Relaxed structures: Li2MgGeO4

Superlattices of Li2MgGeO4 and Na2MgGeO4 were built with (001) interfaces. Each has n planes of Li and then n of Na, and n was varied. Indices refer to the conventional cell of the ordered crystal (C2/m). Each stands free: its atoms and lattice relaxed, so the two kinds of layer share one in-plane lattice. The two pure crystals are given unstrained, in the same structure.

NaLiMgGeO4 (Cm), 1 + 1 superlattice, relaxed in PBEsol (Quantum ESPRESSO):
{"group": "Cm", "cell": {"a": 10.401, "b": 2.951, "c": 5.165, "beta": 99.16}, "sites": [["Ge", "2a", 0.0005, 0, 0.0043], ["Li", "2a", 0.229, 0.5, 0.2327], ["Mg", "2a", 0.0011, 0.5, 0.502], ["Na", "2a", 0.2502, 0, 0.7391], ["O", "2a", 0.1063, 0.5, 0.8934], ["O", "2a", 0.1091, 0, 0.3366], ["O", "2a", 0.398, 0, 0.1263], ["O", "2a", 0.4058, 0.5, 0.6656]]}
